Relaxed structures: NbTi3Si3Ge

A uniaxial stress strained NbTi3Si3Ge along [100]. Positive strain is tensile. Indices refer to the conventional cell of the ordered crystal (Pm). The atoms and the rest of the lattice relaxed, so that the only stress is the imposed one.

NbTi3Si3Ge (Pm), -1% uniaxial strain along [100], relaxed in PBEsol:
{"group": "Pm", "cell": {"a": 4.363, "b": 3.586, "c": 7.558, "beta": 92.0}, "sites": [["Ge", "1b", 0.9543, 0.5, 0.2447], ["Nb", "1a", 0.9472, 0, 0.5087], ["Si", "1a", 0.4492, 0, 0.7512], ["Si", "1a", 0.4523, 0, 0.2488], ["Si", "1b", 0.9363, 0.5, 0.7559], ["Ti", "1a", 0.9548, 0, 0.9916], ["Ti", "1b", 0.4464, 0.5, 0.4992], ["Ti", "1b", 0.4534, 0.5, 0.9998]]}

NbTi3Si3Ge (Pm), +1% uniaxial strain along [100], relaxed in PBEsol:
{"group": "Pm", "cell": {"a": 4.451, "b": 3.575, "c": 7.511, "beta": 91.4}, "sites": [["Ge", "1b", 0.9544, 0.5, 0.2449], ["Nb", "1a", 0.9527, 0, 0.5094], ["Si", "1a", 0.4499, 0, 0.7508], ["Si", "1a", 0.4519, 0, 0.2491], ["Si", "1b", 0.9235, 0.5, 0.756], ["Ti", "1a", 0.957, 0, 0.9911], ["Ti", "1b", 0.451, 0.5, 0.4984], ["Ti", "1b", 0.4535, 0.5, 0.0003]]}

NbTi3Si3Ge (Pm), +2% uniaxial strain along [100], relaxed in PBEsol:
{"group": "Pm", "cell": {"a": 4.495, "b": 3.569, "c": 7.49, "beta": 90.91}, "sites": [["Ge", "1b", 0.9546, 0.5, 0.245], ["Nb", "1a", 0.9566, 0, 0.5099], ["Si", "1a", 0.45, 0, 0.7507], ["Si", "1a", 0.4503, 0, 0.2492], ["Si", "1b", 0.9131, 0.5, 0.756], ["Ti", "1a", 0.9601, 0, 0.9907], ["Ti", "1b", 0.4544, 0.5, 0.4976], ["Ti", "1b", 0.4549, 0.5, 0.0011]]}

NbTi3Si3Ge (Pm), +2% uniaxial strain along [100], other dimensions held, relaxed in PBEsol:
{"group": "Pm", "cell": {"a": 4.495, "b": 3.58, "c": 7.533, "beta": 91.84}, "sites": [["Ge", "1b", 0.9567, 0.5, 0.2452], ["Nb", "1a", 0.9535, 0, 0.5101], ["Si", "1a", 0.45, 0, 0.7504], ["Si", "1a", 0.4531, 0, 0.2492], ["Si", "1b", 0.9129, 0.5, 0.756], ["Ti", "1a", 0.9605, 0, 0.9907], ["Ti", "1b", 0.4513, 0.5, 0.4975], ["Ti", "1b", 0.456, 0.5, 0.0008]]}
